Relaxed structures: HfZrAu2

One point defect at a time was put into HfZrAu2: Hf vacancy; Au-on-Hf antisite; Au vacancy (next to 8 Au, 2 Hf and 4 Zr). The perfect cell has 32 atoms. Its lattice was held, and the atoms relaxed.

A neutral Hf vacancy in HfZrAu2 (P4mm), 32-atom cell, relaxed in r2SCAN:
{"group": "I4mm", "cell": {"a": 9.949, "c": 12.67}, "sites": [["Au", "2a", 0, 0, 0.2606], ["Au", "2a", 0, 0, 0.7576], ["Au", "4b", 0, 0.5, 0.2611], ["Au", "8c", 0.2488, 0.2488, 0.2618], ["Au", "8d", 0, 0.228, 0.404], ["Au", "8d", 0, 0.2491, 0.8847], ["Hf", "2a", 0, 0, 0.0006], ["Hf", "4b", 0, 0.5, 0.4949], ["Hf", "8c", 0.2438, 0.2438, 0.997], ["Zr", "8d", 0, 0.2476, 0.6438], ["Zr", "8d", 0, 0.251, 0.1504]]}

A neutral Hf vacancy in HfZrAu2 (P4mm), 32-atom cell, relaxed in PBEsol:
{"group": "I4mm", "cell": {"a": 9.856, "c": 12.57}, "sites": [["Au", "2a", 0, 0, 0.2603], ["Au", "2a", 0, 0, 0.7591], ["Au", "4b", 0, 0.5, 0.2616], ["Au", "8c", 0.249, 0.249, 0.2621], ["Au", "8d", 0, 0.2296, 0.4019], ["Au", "8d", 0, 0.2492, 0.8847], ["Hf", "2a", 0, 0, 0.0012], ["Hf", "4b", 0, 0.5, 0.4957], ["Hf", "8c", 0.2445, 0.2445, 0.9978], ["Zr", "8d", 0, 0.2473, 0.6438], ["Zr", "8d", 0, 0.2512, 0.1504]]}

A neutral Au-on-Hf antisite in HfZrAu2 (P4mm), 32-atom cell, relaxed in r2SCAN:
{"group": "I4mm", "cell": {"a": 9.949, "c": 12.67}, "sites": [["Au", "2a", 0, 0, 0.2625], ["Au", "2a", 0, 0, 0.5317], ["Au", "2a", 0, 0, 0.7657], ["Au", "4b", 0, 0.5, 0.2617], ["Au", "8c", 0.2499, 0.2499, 0.2602], ["Au", "8d", 0, 0.2458, 0.392], ["Au", "8d", 0, 0.25, 0.8865], ["Hf", "2a", 0, 0, 0.9974], ["Hf", "4b", 0, 0.5, 0.4979], ["Hf", "8c", 0.2471, 0.2471, 0.9956], ["Zr", "8d", 0, 0.249, 0.1485], ["Zr", "8d", 0, 0.2519, 0.6475]]}

A neutral Au-on-Hf antisite in HfZrAu2 (P4mm), 32-atom cell, relaxed in PBEsol:
{"group": "I4mm", "cell": {"a": 9.856, "c": 12.57}, "sites": [["Au", "2a", 0, 0, 0.2633], ["Au", "2a", 0, 0, 0.5267], ["Au", "2a", 0, 0, 0.7651], ["Au", "4b", 0, 0.5, 0.2621], ["Au", "8c", 0.2499, 0.2499, 0.2609], ["Au", "8d", 0, 0.2467, 0.391], ["Au", "8d", 0, 0.25, 0.8863], ["Hf", "2a", 0, 0, 0.9981], ["Hf", "4b", 0, 0.5, 0.499], ["Hf", "8c", 0.2475, 0.2475, 0.9968], ["Zr", "8d", 0, 0.249, 0.1487], ["Zr", "8d", 0, 0.2507, 0.6469]]}

A neutral Au vacancy (next to 8 Au, 2 Hf and 4 Zr) in HfZrAu2 (P4mm), 32-atom cell, relaxed in r2SCAN:
{"group": "I4mm", "cell": {"a": 9.949, "c": 12.67}, "sites": [["Au", "2a", 0, 0, 0.7615], ["Au", "4b", 0, 0.5, 0.2616], ["Au", "8c", 0.2472, 0.2472, 0.2628], ["Au", "8d", 0, 0.2478, 0.3894], ["Au", "8d", 0, 0.2515, 0.8886], ["Hf", "2a", 0, 0, 0.4977], ["Hf", "2a", 0, 0, 0.9947], ["Hf", "4b", 0, 0.5, 0.0006], ["Hf", "8c", 0.2499, 0.2499, 0.9987], ["Zr", "8d", 0, 0.245, 0.1502], ["Zr", "8d", 0, 0.2497, 0.6493]]}

A neutral Au vacancy (next to 8 Au, 2 Hf and 4 Zr) in HfZrAu2 (P4mm), 32-atom cell, relaxed in PBEsol:
{"group": "I4mm", "cell": {"a": 9.856, "c": 12.57}, "sites": [["Au", "2a", 0, 0, 0.7616], ["Au", "4b", 0, 0.5, 0.2616], ["Au", "8c", 0.2478, 0.2478, 0.263], ["Au", "8d", 0, 0.2482, 0.3888], ["Au", "8d", 0, 0.2514, 0.888], ["Hf", "2a", 0, 0, 0.4977], ["Hf", "2a", 0, 0, 0.9953], ["Hf", "4b", 0, 0.5, 0.0013], ["Hf", "8c", 0.2497, 0.2497, 0.9993], ["Zr", "8d", 0, 0.2443, 0.1504], ["Zr", "8d", 0, 0.2498, 0.649]]}
